Relaxed structures: Y2Zn4GaAl3

In Y2Zn4GaAl3, one Ga atom in 4 was replaced by Cd, Sn or Hg. All runs used one cell of 40 atoms, in which the atoms and the lattice relaxed.

Y2Zn4GaAl3 (P-4m2), relaxed in HSE06:
{"group": "P-4m2", "cell": {"a": 4.118, "c": 10.94}, "sites": [["Al", "1d", 0, 0, 0.5], ["Al", "2g", 0, 0.5, 0.1371], ["Ga", "1c", 0.5, 0.5, 0.5], ["Y", "2g", 0, 0.5, 0.7508], ["Zn", "1a", 0, 0, 0], ["Zn", "1b", 0.5, 0.5, 0], ["Zn", "2g", 0, 0.5, 0.3589]]}

Cd substituting for Ga in Y2Zn4GaAl3 (P-4m2), 1 in 4, relaxed in r2SCAN:
{"group": "I-4m2", "cell": {"a": 8.268, "c": 21.487}, "sites": [["Al", "8h", 0.2499, 0.2501, 0.75], ["Al", "8i", 0, 0.2498, 0.9332], ["Al", "8i", 0, 0.2499, 0.4325], ["Cd", "2d", 0, 0.5, 0.75], ["Ga", "2c", 0, 0.5, 0.25], ["Ga", "4e", 0, 0, 0.2506], ["Y", "8i", 0, 0.2488, 0.6235], ["Y", "8i", 0, 0.2508, 0.123], ["Zn", "2a", 0, 0, 0], ["Zn", "2b", 0, 0, 0.5], ["Zn", "4f", 0, 0.5, 0.0001], ["Zn", "8g", 0.2494, 0.2494, 0.5], ["Zn", "8i", 0, 0.2425, 0.8213], ["Zn", "8i", 0, 0.2506, 0.32]]}

Cd substituting for Ga in Y2Zn4GaAl3 (P-4m2), 1 in 4, relaxed in PBEsol:
{"group": "I-4m2", "cell": {"a": 8.208, "c": 21.377}, "sites": [["Al", "8h", 0.2496, 0.2504, 0.75], ["Al", "8i", 0, 0.2499, 0.4322], ["Al", "8i", 0, 0.2499, 0.9329], ["Cd", "2d", 0, 0.5, 0.75], ["Ga", "2c", 0, 0.5, 0.25], ["Ga", "4e", 0, 0, 0.2506], ["Y", "8i", 0, 0.2489, 0.6237], ["Y", "8i", 0, 0.2508, 0.1235], ["Zn", "2a", 0, 0, 0], ["Zn", "2b", 0, 0, 0.5], ["Zn", "4f", 0, 0.5, 0.0001], ["Zn", "8g", 0.2493, 0.2493, 0.5], ["Zn", "8i", 0, 0.2427, 0.8214], ["Zn", "8i", 0, 0.2506, 0.32]]}

Cd substituting for Ga in Y2Zn4GaAl3 (P-4m2), 1 in 4, relaxed in HSE06:
{"group": "I-4m2", "cell": {"a": 8.306, "c": 21.733}, "sites": [["Al", "8h", 0.2499, 0.2501, 0.75], ["Al", "8i", 0, 0.2498, 0.9325], ["Al", "8i", 0, 0.2499, 0.4319], ["Cd", "2d", 0, 0.5, 0.75], ["Ga", "2c", 0, 0.5, 0.25], ["Ga", "4e", 0, 0, 0.2506], ["Y", "8i", 0, 0.2488, 0.6237], ["Y", "8i", 0, 0.2507, 0.1233], ["Zn", "2a", 0, 0, 0], ["Zn", "2b", 0, 0, 0.5], ["Zn", "4f", 0, 0.5, 0], ["Zn", "8g", 0.2494, 0.2494, 0.5], ["Zn", "8i", 0, 0.2429, 0.8214], ["Zn", "8i", 0, 0.2508, 0.3202]]}

Sn substituting for Ga in Y2Zn4GaAl3 (P-4m2), 1 in 4, relaxed in r2SCAN:
{"group": "I-4m2", "cell": {"a": 8.233, "c": 21.716}, "sites": [["Al", "8h", 0.2442, 0.2558, 0.25], ["Al", "8i", 0, 0.2497, 0.9324], ["Al", "8i", 0, 0.2505, 0.4331], ["Ga", "2c", 0, 0.5, 0.25], ["Ga", "4e", 0, 0, 0.2533], ["Sn", "2d", 0, 0.5, 0.75], ["Y", "8i", 0, 0.2489, 0.6231], ["Y", "8i", 0, 0.2517, 0.1229], ["Zn", "2a", 0, 0, 0], ["Zn", "2b", 0, 0, 0.5], ["Zn", "4f", 0, 0.5, 0.5007], ["Zn", "8g", 0.2495, 0.2495, 0], ["Zn", "8i", 0, 0.2357, 0.8215], ["Zn", "8i", 0, 0.2519, 0.322]]}

Sn substituting for Ga in Y2Zn4GaAl3 (P-4m2), 1 in 4, relaxed in PBEsol:
{"group": "I-4m2", "cell": {"a": 8.178, "c": 21.584}, "sites": [["Al", "8h", 0.2442, 0.2558, 0.25], ["Al", "8i", 0, 0.2498, 0.9322], ["Al", "8i", 0, 0.2505, 0.433], ["Ga", "2c", 0, 0.5, 0.25], ["Ga", "4e", 0, 0, 0.2538], ["Sn", "2d", 0, 0.5, 0.75], ["Y", "8i", 0, 0.249, 0.6235], ["Y", "8i", 0, 0.2517, 0.1232], ["Zn", "2a", 0, 0, 0], ["Zn", "2b", 0, 0, 0.5], ["Zn", "4f", 0, 0.5, 0.5007], ["Zn", "8g", 0.2493, 0.2493, 0], ["Zn", "8i", 0, 0.235, 0.8215], ["Zn", "8i", 0, 0.2522, 0.3222]]}

Sn substituting for Ga in Y2Zn4GaAl3 (P-4m2), 1 in 4, relaxed in HSE06:
{"group": "I-4m2", "cell": {"a": 8.267, "c": 21.962}, "sites": [["Al", "8h", 0.2442, 0.2558, 0.25], ["Al", "8i", 0, 0.2498, 0.9317], ["Al", "8i", 0, 0.2505, 0.4325], ["Ga", "2c", 0, 0.5, 0.25], ["Ga", "4e", 0, 0, 0.2534], ["Sn", "2d", 0, 0.5, 0.75], ["Y", "8i", 0, 0.249, 0.6235], ["Y", "8i", 0, 0.2518, 0.1232], ["Zn", "2a", 0, 0, 0], ["Zn", "2b", 0, 0, 0.5], ["Zn", "4f", 0, 0.5, 0.5008], ["Zn", "8g", 0.2494, 0.2494, 0], ["Zn", "8i", 0, 0.2359, 0.8215], ["Zn", "8i", 0, 0.252, 0.3222]]}

Hg substituting for Ga in Y2Zn4GaAl3 (P-4m2), 1 in 4, relaxed in r2SCAN:
{"group": "I-4m2", "cell": {"a": 8.261, "c": 21.518}, "sites": [["Al", "8h", 0.2499, 0.2501, 0.75], ["Al", "8i", 0, 0.2496, 0.4324], ["Al", "8i", 0, 0.2499, 0.9333], ["Ga", "2c", 0, 0.5, 0.25], ["Ga", "4e", 0, 0, 0.2507], ["Hg", "2d", 0, 0.5, 0.75], ["Y", "8i", 0, 0.2494, 0.6236], ["Y", "8i", 0, 0.2512, 0.1231], ["Zn", "2a", 0, 0, 0], ["Zn", "2b", 0, 0, 0.5], ["Zn", "4f", 0, 0.5, 0.0002], ["Zn", "8g", 0.2492, 0.2492, 0.5], ["Zn", "8i", 0, 0.2415, 0.8216], ["Zn", "8i", 0, 0.2505, 0.32]]}

Hg substituting for Ga in Y2Zn4GaAl3 (P-4m2), 1 in 4, relaxed in PBEsol:
{"group": "I-4m2", "cell": {"a": 8.203, "c": 21.397}, "sites": [["Al", "8h", 0.2496, 0.2504, 0.75], ["Al", "8i", 0, 0.2495, 0.4321], ["Al", "8i", 0, 0.25, 0.9331], ["Ga", "2c", 0, 0.5, 0.25], ["Ga", "4e", 0, 0, 0.2508], ["Hg", "2d", 0, 0.5, 0.75], ["Y", "8i", 0, 0.2495, 0.6239], ["Y", "8i", 0, 0.2512, 0.1235], ["Zn", "2a", 0, 0, 0], ["Zn", "2b", 0, 0, 0.5], ["Zn", "4f", 0, 0.5, 0.0003], ["Zn", "8g", 0.2491, 0.2491, 0.5], ["Zn", "8i", 0, 0.2414, 0.8217], ["Zn", "8i", 0, 0.2505, 0.32]]}

Hg substituting for Ga in Y2Zn4GaAl3 (P-4m2), 1 in 4, relaxed in HSE06:
{"group": "I-4m2", "cell": {"a": 8.299, "c": 21.752}, "sites": [["Al", "8h", 0.2497, 0.2503, 0.75], ["Al", "8i", 0, 0.2496, 0.4317], ["Al", "8i", 0, 0.2499, 0.9325], ["Ga", "2c", 0, 0.5, 0.25], ["Ga", "4e", 0, 0, 0.2507], ["Hg", "2d", 0, 0.5, 0.75], ["Y", "8i", 0, 0.2494, 0.624], ["Y", "8i", 0, 0.2511, 0.1234], ["Zn", "2a", 0, 0, 0], ["Zn", "2b", 0, 0, 0.5], ["Zn", "4f", 0, 0.5, 0.0001], ["Zn", "8g", 0.2492, 0.2492, 0.5], ["Zn", "8i", 0, 0.2422, 0.8216], ["Zn", "8i", 0, 0.2506, 0.3201]]}
